Relaxed structures from a DFT study of Cl on Si's site in Si (Fd-3m)

They can include metastable forms and reference structures, such as a clean host or a free molecule. Learned potentials proposed many of the starting structures, and made any amorphous part.

A periodic cell (ClSi127, charge +1), relaxed in r2SCAN:
128
Lattice="10.8887 -10.8887 0 10.8887 0 10.8887 0 -10.8887 10.8887" pbc="T T T"
Si 4.769 -3.408 2.05
Si 7.48 -6.12 2.05
Si 10.003 -8.636 2.241
Si 2.251 -0.888 2.243
Si 11.548 -12.957 3.432
Si 8.821 -10.228 3.431
Si 6.127 -7.491 3.403
Si 3.397 -4.762 3.403
Si 10.208 -11.569 4.778
Si 7.475 -8.845 4.78
Si 12.93 -8.847 4.778
Si 4.764 -6.124 4.759
Si 10.204 -6.114 4.78
Si 2.044 -3.414 4.78
Si 7.486 -3.402 4.759
Si 4.774 -0.683 4.78
Si 11.561 -15.654 6.132
Si 8.843 -12.934 6.13
Si 14.289 -12.929 6.128
Si 6.123 -10.217 6.132
Si 11.569 -10.208 6.136
Si 3.402 -7.486 6.121
Si 8.848 -7.488 6.129
Si 6.125 -4.763 6.122
Si 10.206 -14.29 7.489
Si 7.487 -11.572 7.49
Si 12.931 -11.571 7.49
Si 4.772 -8.838 7.475
Si 10.206 -8.846 7.49
Si 15.65 -8.846 7.49
Si 2.051 -6.116 7.474
Si 7.485 -6.123 7.483
Si 12.931 -6.127 7.49
Si 4.765 -3.403 7.484
Si 10.198 -3.41 7.476
Si 7.478 -0.689 7.475
Si 11.535 -18.347 8.809
Si 14.29 -15.651 8.848
Si 8.838 -15.647 8.844
Si 6.129 -12.939 8.845
Si 11.567 -12.93 8.849
Si 17.014 -12.93 8.848
Si 3.428 -10.241 8.81
Si 8.847 -10.21 8.849
Si 14.29 -10.207 8.849
Si 6.126 -7.487 8.847
Si 11.57 -7.487 8.849
Si 8.847 -4.764 8.848
Si 2.169 -8.718 10.031
Si 10.065 -0.824 10.014
Si 10.206 -16.997 10.204
Si 7.483 -14.294 10.211
Si 12.932 -14.288 10.204
Si 4.78 -11.571 10.204
Si 10.207 -11.57 10.208
Si 15.649 -11.572 10.203
Si 7.489 -8.845 10.204
Si 12.93 -8.847 10.207
Si 18.359 -8.844 10.205
Si 4.763 -6.126 10.202
Si 10.205 -6.128 10.203
Si 15.654 -6.124 10.211
Si 7.485 -3.404 10.204
Si 12.933 -3.418 10.205
Cl 11.594 -21.06 11.274
Si 8.822 -18.349 11.542
Si 3.427 -12.954 11.542
Si 14.291 -18.374 11.598
Si 6.123 -15.654 11.575
Si 17.011 -15.654 11.584
Si 11.566 -15.641 11.566
Si 8.845 -12.932 11.566
Si 14.291 -12.93 11.569
Si 19.734 -12.932 11.599
Si 6.136 -10.211 11.566
Si 11.568 -10.209 11.568
Si 17.001 -10.206 11.565
Si 8.847 -7.486 11.569
Si 14.291 -7.486 11.567
Si 11.571 -4.776 11.565
Si 12.922 -16.998 12.929
Si 10.204 -14.289 12.929
Si 15.649 -14.289 12.932
Si 7.489 -11.573 12.93
Si 12.93 -11.569 12.927
Si 18.359 -11.56 12.928
Si 4.779 -8.855 12.929
Si 10.208 -8.847 12.926
Si 15.649 -8.843 12.93
Si 7.488 -6.128 12.932
Si 12.935 -6.128 12.93
Si 10.216 -3.418 12.929
Si 14.318 -21.076 14.321
Si 17.013 -18.373 14.296
Si 11.591 -18.347 14.322
Si 8.852 -15.655 14.292
Si 14.293 -15.653 14.296
Si 19.733 -15.653 14.295
Si 6.122 -12.925 14.292
Si 11.57 -12.931 14.287
Si 17.013 -12.933 14.295
Si 8.846 -10.207 14.287
Si 14.291 -10.21 14.287
Si 11.568 -7.486 14.287
Si 12.925 -14.294 15.648
Si 10.203 -11.574 15.641
Si 15.654 -11.566 15.648
Si 7.483 -8.852 15.648
Si 12.935 -8.842 15.642
Si 10.212 -6.123 15.647
Si 15.651 -17.015 15.654
Si 18.374 -14.291 15.653
Si 17.013 -21.091 17.022
Si 14.294 -18.372 17.02
Si 19.727 -18.367 17
Si 11.574 -15.653 17.022
Si 17.012 -15.653 17.014
Si 8.848 -12.929 17.01
Si 14.299 -12.94 17
Si 11.569 -10.209 16.99
Si 12.933 -11.57 18.339
Si 10.206 -8.844 18.339
Si 18.373 -17.013 18.372
Si 15.652 -14.293 18.373
Si 19.709 -21.062 19.697
Si 17.007 -18.367 19.733
Si 14.298 -15.659 19.733
Si 11.605 -12.957 19.698

A periodic cell (ClSi127, charge -1), relaxed in r2SCAN:
128
Lattice="10.8887 -10.8887 0 10.8887 0 10.8887 0 -10.8887 10.8887" pbc="T T T"
Cl 11.522 -10.277 1.82
Si 7.496 -6.13 2.065
Si 4.766 -3.397 2.063
Si 9.973 -8.612 2.321
Si 2.275 -0.915 2.32
Si 6.133 -7.486 3.434
Si 3.413 -4.763 3.431
Si 11.591 -13.017 3.514
Si 8.772 -10.197 3.511
Si 10.222 -11.565 4.791
Si 12.93 -8.853 4.784
Si 7.447 -8.832 4.846
Si 4.771 -6.125 4.782
Si 10.199 -6.083 4.838
Si 2.066 -3.453 4.846
Si 7.491 -3.403 4.78
Si 4.812 -0.697 4.837
Si 8.856 -12.929 6.144
Si 3.407 -7.49 6.145
Si 11.568 -15.676 6.175
Si 14.31 -12.944 6.179
Si 6.11 -10.217 6.176
Si 11.576 -10.208 6.16
Si 8.842 -7.474 6.181
Si 6.133 -4.764 6.151
Si 10.208 -14.293 7.507
Si 7.492 -11.578 7.509
Si 12.939 -11.57 7.515
Si 4.752 -8.857 7.512
Si 10.214 -8.845 7.517
Si 15.661 -8.838 7.503
Si 2.04 -6.145 7.512
Si 7.479 -6.112 7.537
Si 12.944 -6.122 7.505
Si 4.786 -3.415 7.536
Si 10.22 -3.383 7.511
Si 7.511 -0.672 7.508
Si 11.576 -18.408 8.842
Si 3.376 -10.206 8.843
Si 8.844 -15.659 8.861
Si 14.298 -15.68 8.88
Si 6.123 -12.939 8.864
Si 11.572 -12.935 8.87
Si 17.049 -12.928 8.88
Si 8.848 -10.211 8.873
Si 14.303 -10.203 8.87
Si 6.103 -7.487 8.881
Si 11.579 -7.48 8.872
Si 8.853 -4.736 8.881
Si 10.387 -0.506 10.146
Si 10.229 -17.022 10.195
Si 7.48 -14.303 10.225
Si 12.936 -14.301 10.224
Si 4.76 -11.555 10.197
Si 10.211 -11.573 10.231
Si 15.671 -11.566 10.224
Si 1.866 -9.027 10.164
Si 18.391 -8.856 10.195
Si 7.482 -8.847 10.226
Si 12.941 -8.843 10.23
Si 10.217 -6.112 10.226
Si 15.671 -6.112 10.224
Si 12.927 -3.392 10.196
Si 4.721 -6.173 10.269
Si 7.548 -3.346 10.268
Si 14.167 -18.503 11.516
Si 19.875 -12.796 11.515
Si 8.835 -18.354 11.554
Si 6.13 -15.653 11.613
Si 11.566 -15.664 11.583
Si 17.024 -15.649 11.564
Si 3.427 -12.947 11.556
Si 8.843 -12.939 11.585
Si 14.304 -12.934 11.583
Si 6.117 -10.216 11.584
Si 11.576 -10.208 11.591
Si 17.033 -10.196 11.583
Si 8.849 -7.479 11.584
Si 14.307 -7.476 11.585
Si 11.586 -4.749 11.583
Si 12.923 -17.048 12.917
Si 10.206 -14.299 12.941
Si 15.671 -14.296 12.937
Si 7.483 -11.575 12.941
Si 12.941 -11.573 12.944
Si 18.421 -11.549 12.917
Si 4.732 -8.86 12.917
Si 10.211 -8.842 12.943
Si 15.668 -8.838 12.942
Si 7.487 -6.114 12.94
Si 12.946 -6.114 12.942
Si 10.235 -3.361 12.918
Si 16.995 -18.38 14.279
Si 8.852 -15.654 14.319
Si 14.292 -15.674 14.279
Si 19.752 -15.623 14.28
Si 6.13 -12.931 14.317
Si 11.571 -12.937 14.3
Si 17.047 -12.918 14.28
Si 8.846 -10.211 14.298
Si 14.304 -10.203 14.3
Si 11.579 -7.477 14.298
Si 14.375 -21.109 14.387
Si 11.564 -18.299 14.386
Si 12.933 -14.312 15.645
Si 15.679 -11.566 15.645
Si 7.472 -8.848 15.642
Si 10.217 -6.103 15.644
Si 15.652 -17.019 15.654
Si 18.388 -14.281 15.654
Si 10.213 -11.569 15.655
Si 12.938 -8.843 15.656
Si 14.295 -18.376 17.03
Si 19.73 -18.361 16.982
Si 17.02 -15.65 17.011
Si 8.857 -12.927 17.029
Si 14.308 -12.941 16.984
Si 11.575 -10.207 17.013
Si 17.04 -21.09 17.058
Si 11.579 -15.631 17.062
Si 12.957 -11.582 18.338
Si 10.198 -8.825 18.336
Si 18.381 -17.013 18.365
Si 15.659 -14.289 18.366
Si 19.771 -21.09 19.722
Si 17.026 -18.363 19.749
Si 14.308 -15.645 19.749
Si 11.582 -12.898 19.725

A periodic cell (ClSi53, charge -1), relaxed in r2SCAN:
54
Lattice="8.1665 -8.1665 0 8.1665 0 8.1665 0 -8.1665 8.1665" pbc="T T T"
Cl 8.414 -7.93 1.268
Si 4.794 -3.393 2.016
Si 7.294 -5.946 2.195
Si 2.213 -0.883 2.176
Si 8.858 -10.278 3.426
Si 6.072 -7.487 3.427
Si 3.427 -4.76 3.38
Si 7.499 -8.849 4.71
Si 10.224 -6.126 4.718
Si 4.799 -0.68 4.75
Si 4.742 -6.136 4.766
Si 2.054 -3.438 4.761
Si 7.505 -3.381 4.754
Si 8.917 -12.966 6.125
Si 6.144 -10.205 6.091
Si 11.592 -10.219 6.099
Si 8.86 -7.489 6.085
Si 3.377 -7.433 6.132
Si 6.131 -4.762 6.097
Si 7.529 -11.572 7.424
Si 4.774 -8.823 7.426
Si 10.227 -8.848 7.443
Si 7.502 -6.124 7.444
Si 7.393 -0.798 7.364
Si 1.92 -6.253 7.501
Si 12.955 -6.117 7.452
Si 4.739 -3.448 7.47
Si 10.235 -3.405 7.452
Si 11.505 -13.012 8.749
Si 6.144 -12.901 8.797
Si 14.254 -10.262 8.803
Si 3.445 -10.21 8.797
Si 8.863 -10.209 8.814
Si 6.141 -7.49 8.813
Si 11.589 -7.485 8.813
Si 8.866 -4.766 8.816
Si 10.23 -11.592 10.143
Si 4.759 -6.123 10.142
Si 12.942 -8.853 10.17
Si 7.513 -8.839 10.17
Si 10.232 -6.122 10.175
Si 7.495 -3.41 10.168
Si 11.605 -15.653 11.541
Si 8.866 -12.904 11.548
Si 14.299 -12.948 11.525
Si 6.157 -10.194 11.546
Si 11.573 -10.219 11.527
Si 8.87 -7.484 11.546
Si 12.952 -11.569 12.882
Si 10.252 -8.834 12.898
Si 7.519 -6.102 12.896
Si 14.337 -15.631 14.27
Si 11.591 -12.931 14.256
Si 8.892 -10.183 14.273

A periodic cell (ClSi127, atomic moments summing to 0.4 μB), relaxed in r2SCAN:
128
Lattice="10.8887 -10.8887 0 10.8887 0 10.8887 0 -10.8887 10.8887" pbc="T T T"
Si 7.488 -6.125 2.045
Si 4.764 -3.401 2.043
Si 10.052 -8.668 2.204
Si 2.218 -0.844 2.206
Si 11.552 -12.954 3.42
Si 8.826 -10.223 3.419
Si 6.129 -7.488 3.406
Si 3.4 -4.759 3.406
Si 10.208 -11.569 4.769
Si 7.485 -8.847 4.772
Si 12.93 -8.846 4.766
Si 4.763 -6.125 4.763
Si 10.206 -6.103 4.79
Si 2.041 -3.404 4.772
Si 7.482 -3.404 4.761
Si 4.783 -0.681 4.788
Si 11.571 -15.649 6.134
Si 8.845 -12.933 6.129
Si 14.289 -12.928 6.131
Si 6.129 -10.207 6.134
Si 11.57 -10.207 6.128
Si 3.402 -7.487 6.133
Si 8.849 -7.487 6.131
Si 6.123 -4.765 6.13
Si 10.206 -14.291 7.487
Si 7.486 -11.573 7.488
Si 12.929 -11.568 7.489
Si 4.765 -8.848 7.489
Si 10.209 -8.848 7.489
Si 15.655 -8.845 7.488
Si 2.042 -6.124 7.489
Si 7.485 -6.128 7.491
Si 12.932 -6.123 7.488
Si 4.76 -3.403 7.49
Si 10.205 -3.407 7.483
Si 7.482 -0.684 7.483
Si 11.541 -18.364 8.829
Si 8.84 -15.649 8.849
Si 11.567 -12.93 8.849
Si 3.412 -10.233 8.831
Si 8.847 -10.21 8.849
Si 14.29 -10.205 8.849
Si 11.572 -7.487 8.849
Si 14.29 -15.656 8.855
Si 6.127 -12.937 8.85
Si 17.014 -12.931 8.854
Si 6.121 -7.488 8.856
Si 8.846 -4.763 8.854
Si 2.211 -8.672 10.036
Si 10.084 -0.808 10.071
Si 10.205 -17.004 10.205
Si 7.484 -14.294 10.212
Si 12.93 -14.289 10.208
Si 4.772 -11.572 10.206
Si 10.208 -11.569 10.21
Si 15.649 -11.569 10.207
Si 18.368 -8.856 10.202
Si 7.488 -8.847 10.208
Si 12.931 -8.846 10.211
Si 4.777 -6.111 10.213
Si 10.208 -6.128 10.208
Si 15.657 -6.121 10.214
Si 7.48 -3.409 10.216
Si 12.922 -3.41 10.201
Si 8.826 -18.36 11.544
Si 3.417 -12.952 11.545
Si 14.324 -18.341 11.58
Si 6.127 -15.652 11.585
Si 11.568 -15.648 11.571
Si 17.018 -15.648 11.575
Si 8.846 -12.931 11.571
Si 14.29 -12.929 11.573
Si 19.723 -12.943 11.572
Si 6.128 -10.209 11.571
Si 11.569 -10.208 11.574
Si 17.008 -10.207 11.571
Si 8.848 -7.487 11.573
Si 14.294 -7.484 11.573
Si 11.57 -4.769 11.571
Cl 11.812 -20.828 11.973
Si 12.929 -17.007 12.93
Si 10.207 -14.29 12.932
Si 15.655 -14.289 12.93
Si 7.486 -11.57 12.931
Si 12.931 -11.568 12.934
Si 18.369 -11.571 12.922
Si 4.768 -8.849 12.93
Si 10.209 -8.846 12.934
Si 15.653 -8.845 12.933
Si 7.487 -6.123 12.931
Si 12.932 -6.125 12.933
Si 10.205 -3.409 12.922
Si 14.335 -21.093 14.334
Si 17.016 -18.375 14.294
Si 11.574 -18.326 14.338
Si 8.85 -15.653 14.296
Si 19.739 -15.653 14.296
Si 14.291 -15.649 14.294
Si 6.122 -12.926 14.295
Si 11.571 -12.933 14.295
Si 17.014 -12.927 14.296
Si 8.844 -10.206 14.294
Si 14.293 -10.207 14.296
Si 11.571 -7.484 14.296
Si 10.205 -11.571 15.649
Si 15.65 -17.016 15.65
Si 12.93 -14.293 15.656
Si 18.375 -14.291 15.651
Si 15.656 -11.565 15.657
Si 7.483 -8.848 15.656
Si 12.933 -8.845 15.653
Si 10.212 -6.122 15.657
Si 17.019 -21.098 17.027
Si 14.292 -18.374 17.019
Si 19.735 -18.373 17.014
Si 17.012 -15.654 17.012
Si 11.569 -15.646 17.027
Si 8.846 -12.931 17.014
Si 14.293 -12.93 17.014
Si 11.568 -10.209 17.006
Si 18.373 -17.013 18.373
Si 15.653 -14.293 18.373
Si 12.923 -11.573 18.364
Si 10.203 -8.855 18.363
Si 19.722 -21.093 19.719
Si 17.013 -18.37 19.74
Si 14.296 -15.654 19.74
Si 11.575 -12.945 19.718

A periodic cell (ClSi53, atomic moments summing to 0.4 μB), relaxed in r2SCAN:
54
Lattice="8.1665 -8.1665 0 8.1665 0 8.1665 0 -8.1665 8.1665" pbc="T T T"
Cl 8.839 -7.488 1.853
Si 4.755 -3.394 2.059
Si 7.24 -5.878 2.325
Si 2.27 -0.908 2.327
Si 3.38 -4.771 3.399
Si 8.84 -10.302 3.5
Si 6.018 -7.478 3.496
Si 7.479 -8.838 4.763
Si 4.684 -6.098 4.825
Si 10.2 -6.117 4.758
Si 2.054 -3.469 4.828
Si 7.46 -3.322 4.822
Si 4.829 -0.691 4.823
Si 8.773 -12.996 6.085
Si 6.103 -10.216 6.095
Si 11.584 -10.22 6.146
Si 3.324 -7.545 6.082
Si 8.841 -7.477 6.119
Si 6.098 -4.735 6.145
Si 7.475 -11.574 7.446
Si 4.744 -8.842 7.446
Si 1.698 -6.455 7.364
Si 12.935 -6.111 7.443
Si 10.205 -3.381 7.444
Si 10.207 -8.842 7.465
Si 7.476 -6.111 7.464
Si 4.761 -3.392 7.539
Si 11.391 -13.095 8.739
Si 14.459 -10.025 8.736
Si 6.093 -12.899 8.825
Si 3.416 -10.222 8.825
Si 8.832 -10.214 8.81
Si 6.104 -7.485 8.81
Si 11.578 -7.468 8.811
Si 8.848 -4.739 8.811
Si 10.177 -11.616 10.132
Si 12.981 -8.811 10.135
Si 4.703 -6.142 10.134
Si 7.506 -3.335 10.136
Si 7.473 -8.845 10.156
Si 10.208 -6.108 10.156
Si 14.248 -12.883 11.435
Si 11.6 -10.236 11.434
Si 8.84 -7.477 11.498
Si 6.133 -10.184 11.563
Si 11.664 -15.643 11.66
Si 8.842 -12.822 11.658
Si 10.24 -8.877 12.777
Si 7.441 -6.077 12.777
Si 12.924 -11.559 12.856
Si 14.356 -15.578 14.248
Si 8.905 -10.128 14.248
Si 11.576 -12.906 14.258
Si 7.817 -8.501 15.527

A periodic cell (ClSi53, charge +1), relaxed in r2SCAN:
54
Lattice="8.1665 -8.1665 0 8.1665 0 8.1665 0 -8.1665 8.1665" pbc="T T T"
Si 4.777 -3.413 2.054
Si 7.357 -5.986 2.159
Si 2.229 -0.865 2.207
Si 8.843 -10.238 3.429
Si 6.121 -7.512 3.425
Si 3.41 -4.776 3.41
Si 7.5 -8.856 4.774
Si 4.777 -6.123 4.764
Si 10.216 -6.139 4.772
Si 2.063 -3.417 4.771
Si 7.484 -3.415 4.763
Si 4.78 -0.702 4.769
Si 8.821 -12.931 6.123
Si 6.13 -10.213 6.137
Si 11.58 -10.218 6.14
Si 3.418 -7.521 6.127
Si 8.856 -7.495 6.138
Si 6.132 -4.77 6.139
Si 2.219 -5.949 7.326
Si 7.308 -0.864 7.316
Si 7.492 -11.564 7.495
Si 4.781 -8.854 7.502
Si 10.219 -8.855 7.485
Si 7.495 -6.131 7.484
Si 12.928 -6.132 7.494
Si 4.772 -3.412 7.49
Si 10.214 -3.417 7.498
Si 6.115 -12.92 8.839
Si 3.43 -10.236 8.846
Si 11.598 -12.917 8.904
Si 8.857 -10.208 8.852
Si 14.277 -10.237 8.9
Si 6.141 -7.489 8.854
Si 11.571 -7.495 8.854
Si 8.853 -4.779 8.856
Cl 8.726 -15.526 9.024
Si 10.209 -11.555 10.218
Si 7.493 -8.857 10.204
Si 12.918 -8.849 10.218
Si 4.79 -6.142 10.219
Si 10.221 -6.13 10.206
Si 7.502 -3.428 10.218
Si 11.597 -15.651 11.594
Si 8.872 -12.923 11.592
Si 14.298 -12.938 11.592
Si 6.141 -10.213 11.575
Si 11.578 -10.217 11.599
Si 8.855 -7.493 11.559
Si 12.939 -11.58 12.946
Si 10.204 -8.844 12.921
Si 7.503 -6.144 12.915
Si 14.292 -15.632 14.289
Si 11.572 -12.938 14.304
Si 8.877 -10.225 14.289

A periodic cell (ClSi53, charge +3), relaxed in HSE06:
54
Lattice="8.1665 -8.1665 0 8.1665 0 8.1665 0 -8.1665 8.1665" pbc="T T T"
Si 4.767 -3.4 2.069
Si 7.254 -5.897 2.284
Si 2.292 -0.929 2.307
Si 8.777 -10.239 3.436
Si 6.094 -7.557 3.435
Si 3.393 -4.774 3.387
Si 7.488 -8.845 4.808
Si 4.768 -6.095 4.751
Si 10.203 -6.128 4.804
Si 2.074 -3.398 4.75
Si 7.461 -3.402 4.751
Si 4.766 -0.705 4.751
Si 8.808 -12.9 6.085
Si 6.116 -10.217 6.142
Si 11.563 -10.196 6.125
Si 3.428 -7.527 6.09
Si 8.847 -7.487 6.15
Si 6.136 -4.77 6.125
Si 2.156 -6.007 7.332
Si 7.341 -0.82 7.312
Si 4.767 -3.399 7.446
Si 7.506 -11.546 7.49
Si 4.789 -8.826 7.49
Si 10.21 -8.848 7.482
Si 7.486 -6.122 7.48
Si 12.905 -6.141 7.493
Si 10.191 -3.426 7.494
Cl 8.857 -15.589 8.567
Si 6.095 -12.898 8.799
Si 3.434 -10.235 8.798
Si 8.854 -10.194 8.849
Si 6.143 -7.48 8.849
Si 11.582 -12.917 8.885
Si 14.278 -10.22 8.899
Si 11.553 -7.492 8.851
Si 8.842 -4.78 8.851
Si 10.213 -11.54 10.193
Si 12.895 -8.851 10.2
Si 7.496 -8.839 10.193
Si 4.796 -6.12 10.19
Si 10.204 -6.129 10.195
Si 7.483 -3.436 10.197
Si 11.603 -15.582 11.601
Si 8.914 -12.899 11.6
Si 14.28 -12.923 11.586
Si 6.14 -10.193 11.554
Si 11.577 -10.222 11.588
Si 8.849 -7.486 11.553
Si 12.93 -11.572 12.944
Si 10.206 -8.84 12.895
Si 7.496 -6.128 12.893
Si 14.263 -15.603 14.251
Si 11.573 -12.925 14.309
Si 8.895 -10.233 14.255

A periodic cell (ClSi53, charge +2, net moment 1 μB), relaxed in HSE06:
54
Lattice="8.1665 -8.1665 0 8.1665 0 8.1665 0 -8.1665 8.1665" pbc="T T T"
Si 4.766 -3.4 2.063
Si 7.278 -5.915 2.254
Si 2.258 -0.894 2.26
Si 8.799 -10.234 3.433
Si 6.097 -7.534 3.434
Si 3.395 -4.772 3.395
Si 7.486 -8.847 4.793
Si 4.763 -6.105 4.76
Si 10.207 -6.125 4.789
Si 2.061 -3.402 4.758
Si 7.468 -3.397 4.76
Si 4.769 -0.696 4.759
Si 8.811 -12.908 6.094
Si 6.119 -10.214 6.136
Si 11.566 -10.201 6.126
Si 3.423 -7.525 6.097
Si 8.848 -7.485 6.137
Si 6.131 -4.766 6.127
Si 2.148 -6.016 7.337
Si 7.354 -0.812 7.315
Si 7.497 -11.551 7.488
Si 4.783 -8.837 7.49
Si 10.209 -8.845 7.479
Si 7.488 -6.123 7.479
Si 12.915 -6.133 7.493
Si 4.763 -3.402 7.463
Si 10.2 -3.418 7.492
Cl 8.873 -15.604 8.559
Si 6.106 -12.906 8.814
Si 3.426 -10.227 8.812
Si 8.853 -10.197 8.845
Si 6.138 -7.48 8.846
Si 11.558 -7.49 8.848
Si 8.843 -4.774 8.848
Si 11.574 -12.926 8.893
Si 14.283 -10.215 8.899
Si 10.205 -11.545 10.203
Si 7.49 -8.844 10.192
Si 12.903 -8.844 10.207
Si 4.79 -6.128 10.203
Si 10.209 -6.124 10.194
Si 7.489 -3.429 10.206
Si 8.848 -7.485 11.546
Si 11.598 -15.607 11.599
Si 8.892 -12.902 11.6
Si 14.281 -12.922 11.583
Si 6.138 -10.195 11.56
Si 11.576 -10.22 11.584
Si 12.928 -11.572 12.943
Si 10.204 -8.839 12.894
Si 7.495 -6.129 12.894
Si 14.272 -15.61 14.261
Si 11.572 -12.929 14.305
Si 8.89 -10.227 14.262

A periodic cell (ClSi53, charge +1), relaxed in HSE06:
54
Lattice="8.1665 -8.1665 0 8.1665 0 8.1665 0 -8.1665 8.1665" pbc="T T T"
Si 4.754 -3.412 2.045
Si 7.303 -5.94 2.204
Si 2.225 -0.867 2.205
Si 8.818 -10.235 3.417
Si 6.098 -7.513 3.416
Si 3.39 -4.777 3.395
Si 7.478 -8.852 4.76
Si 4.749 -6.126 4.759
Si 10.203 -6.13 4.761
Si 2.042 -3.415 4.757
Si 7.461 -3.406 4.751
Si 4.762 -0.701 4.753
Si 8.808 -12.925 6.1
Si 6.118 -10.213 6.121
Si 11.558 -10.213 6.12
Si 3.404 -7.525 6.103
Si 8.841 -7.492 6.118
Si 6.118 -4.774 6.12
Si 7.322 -0.851 7.29
Si 2.129 -6.034 7.353
Si 7.477 -11.565 7.477
Si 4.767 -8.854 7.479
Si 10.2 -8.851 7.472
Si 7.48 -6.132 7.471
Si 12.916 -6.135 7.482
Si 4.747 -3.418 7.467
Si 10.199 -3.42 7.48
Cl 8.954 -15.538 8.643
Si 6.101 -12.919 8.819
Si 3.411 -10.232 8.817
Si 8.842 -10.21 8.836
Si 6.124 -7.49 8.837
Si 11.555 -7.493 8.841
Si 8.838 -4.777 8.839
Si 11.567 -12.933 8.882
Si 14.268 -10.232 8.88
Si 10.197 -11.558 10.203
Si 7.478 -8.856 10.186
Si 12.907 -8.847 10.201
Si 4.775 -6.137 10.203
Si 10.201 -6.13 10.192
Si 7.485 -3.426 10.202
Si 8.839 -7.495 11.542
Si 11.585 -15.638 11.583
Si 8.863 -12.914 11.584
Si 14.281 -12.932 11.574
Si 6.122 -10.209 11.553
Si 11.567 -10.219 11.573
Si 12.923 -11.576 12.931
Si 10.194 -8.85 12.897
Si 7.485 -6.139 12.896
Si 14.272 -15.632 14.264
Si 11.564 -12.939 14.292
Si 8.868 -10.233 14.263

A periodic cell (ClSi53, net moment 1 μB), relaxed in HSE06:
54
Lattice="8.1665 -8.1665 0 8.1665 0 8.1665 0 -8.1665 8.1665" pbc="T T T"
Si 4.765 -3.403 2.019
Si 7.331 -5.965 2.162
Si 2.202 -0.84 2.162
Si 8.841 -10.242 3.399
Si 6.091 -7.491 3.399
Si 3.399 -4.769 3.38
Si 7.491 -8.843 4.724
Si 4.755 -6.119 4.746
Si 10.202 -6.131 4.721
Si 2.048 -3.413 4.745
Si 7.478 -3.387 4.751
Si 4.777 -0.687 4.751
Si 8.829 -12.929 6.082
Si 6.124 -10.209 6.091
Si 11.573 -10.214 6.114
Si 3.404 -7.502 6.083
Si 8.847 -7.486 6.096
Si 6.119 -4.759 6.114
Si 2.169 -5.994 7.295
Si 7.378 -0.79 7.318
Si 4.769 -8.845 7.45
Si 7.489 -11.563 7.45
Si 10.206 -8.848 7.451
Si 7.485 -6.127 7.451
Si 12.925 -6.129 7.452
Si 4.765 -3.401 7.48
Si 10.206 -3.409 7.451
Si 6.107 -12.913 8.802
Si 11.571 -12.93 8.821
Si 3.421 -10.228 8.802
Si 8.846 -10.206 8.82
Si 14.294 -10.206 8.822
Si 6.126 -7.488 8.819
Si 11.564 -7.486 8.819
Si 8.846 -4.768 8.818
Cl 8.88 -15.612 9.411
Si 10.202 -11.571 10.169
Si 7.484 -8.849 10.173
Si 12.929 -8.844 10.168
Si 4.762 -6.131 10.169
Si 10.208 -6.124 10.174
Si 7.488 -3.404 10.168
Si 14.288 -12.931 11.536
Si 6.128 -10.203 11.548
Si 11.568 -10.211 11.535
Si 8.847 -7.488 11.533
Si 11.605 -15.655 11.57
Si 8.845 -12.893 11.571
Si 12.928 -11.571 12.892
Si 10.206 -8.848 12.883
Si 7.485 -6.128 12.882
Si 14.294 -15.639 14.258
Si 11.566 -12.934 14.258
Si 8.862 -10.206 14.258

A periodic cell (ClSi53, charge -1), relaxed in HSE06:
54
Lattice="8.1665 -8.1665 0 8.1665 0 8.1665 0 -8.1665 8.1665" pbc="T T T"
Cl 8.831 -7.495 1.921
Si 4.754 -3.393 2.039
Si 7.236 -5.877 2.279
Si 2.272 -0.91 2.281
Si 3.386 -4.764 3.399
Si 8.856 -10.302 3.467
Si 6.018 -7.463 3.464
Si 7.486 -8.834 4.732
Si 10.194 -6.123 4.728
Si 4.695 -6.104 4.816
Si 2.048 -3.46 4.821
Si 7.468 -3.332 4.814
Si 4.819 -0.685 4.813
Si 8.831 -13.013 6.121
Si 6.113 -10.205 6.085
Si 11.597 -10.232 6.146
Si 3.308 -7.486 6.116
Si 8.84 -7.478 6.113
Si 6.086 -4.723 6.144
Si 7.491 -11.575 7.427
Si 4.742 -8.826 7.427
Si 12.936 -6.124 7.425
Si 10.191 -3.381 7.425
Si 10.213 -8.847 7.457
Si 1.71 -6.445 7.471
Si 7.472 -6.104 7.457
Si 7.804 -0.345 7.461
Si 4.76 -3.393 7.57
Si 11.404 -13.081 8.7
Si 14.445 -10.037 8.694
Si 6.088 -12.892 8.8
Si 3.421 -10.226 8.8
Si 8.834 -10.213 8.812
Si 6.105 -7.483 8.812
Si 11.58 -7.472 8.814
Si 8.845 -4.737 8.816
Si 10.197 -11.617 10.121
Si 12.985 -8.833 10.125
Si 4.701 -6.122 10.122
Si 7.484 -3.331 10.124
Si 7.477 -8.841 10.166
Si 10.206 -6.112 10.163
Si 14.266 -12.901 11.449
Si 11.583 -10.219 11.45
Si 8.841 -7.476 11.53
Si 11.662 -15.657 11.627
Si 8.827 -12.824 11.624
Si 6.127 -10.192 11.563
Si 12.926 -11.559 12.849
Si 10.236 -8.871 12.83
Si 7.446 -6.082 12.831
Si 11.567 -12.914 14.245
Si 14.369 -15.634 14.282
Si 8.85 -10.112 14.283
